Relaxed structures: MnNi3

The amount of Sn in MnNi3 was varied, by putting it in place of one Mn atom in cells of 32 and 16 atoms. In each cell the atoms and the lattice relaxed.

MnNi3 (Pm-3m), spin-polarized, relaxed in HISS:
{"group": "Pm-3m", "cell": {"a": 3.595}, "sites": [["Mn", "1a", 0, 0, 0], ["Ni", "3c", 0, 0.5, 0.5]]}

Sn substituting for Mn in MnNi3 (Pm-3m), 12.5% Sn, spin-polarized, relaxed in r2SCAN:
{"group": "Pm-3m", "cell": {"a": 7.133}, "sites": [["Mn", "1b", 0.5, 0.5, 0.5], ["Mn", "3c", 0, 0.5, 0.5], ["Mn", "3d", 0, 0, 0.5], ["Ni", "12i", 0, 0.2551, 0.2551], ["Ni", "12j", 0.2509, 0.2509, 0.5], ["Sn", "1a", 0, 0, 0]]}

Sn substituting for Mn in MnNi3 (Pm-3m), 12.5% Sn, spin-polarized, relaxed in PBEsol:
{"group": "Pm-3m", "cell": {"a": 7.06}, "sites": [["Mn", "1b", 0.5, 0.5, 0.5], ["Mn", "3c", 0, 0.5, 0.5], ["Mn", "3d", 0, 0, 0.5], ["Ni", "12i", 0, 0.2561, 0.2561], ["Ni", "12j", 0.2512, 0.2512, 0.5], ["Sn", "1a", 0, 0, 0]]}

Sn substituting for Mn in MnNi3 (Pm-3m), 25% Sn, spin-polarized, relaxed in r2SCAN:
{"group": "Im-3m", "cell": {"a": 7.173}, "sites": [["Mn", "6b", 0, 0, 0.5], ["Ni", "24h", 0, 0.2542, 0.2542], ["Sn", "2a", 0, 0, 0]]}

Sn substituting for Mn in MnNi3 (Pm-3m), 25% Sn, spin-polarized, relaxed in PBEsol:
{"group": "Im-3m", "cell": {"a": 7.104}, "sites": [["Mn", "6b", 0, 0, 0.5], ["Ni", "24h", 0, 0.2549, 0.2549], ["Sn", "2a", 0, 0, 0]]}

Sn substituting for Mn in MnNi3 (Pm-3m), 25% Sn, spin-polarized, relaxed in HSE06:
{"group": "Im-3m", "cell": {"a": 7.262}, "sites": [["Mn", "6b", 0, 0, 0.5], ["Ni", "24h", 0, 0.2539, 0.2539], ["Sn", "2a", 0, 0, 0]]}

Sn substituting for Mn in MnNi3 (Pm-3m), 25% Sn, spin-polarized, relaxed in HISS (doubtful):
{"group": "Im-3m", "cell": {"a": 7.47}, "sites": [["Mn", "6b", 0, 0, 0.5], ["Ni", "24h", 0, 0.2551, 0.2551], ["Sn", "2a", 0, 0, 0]]}
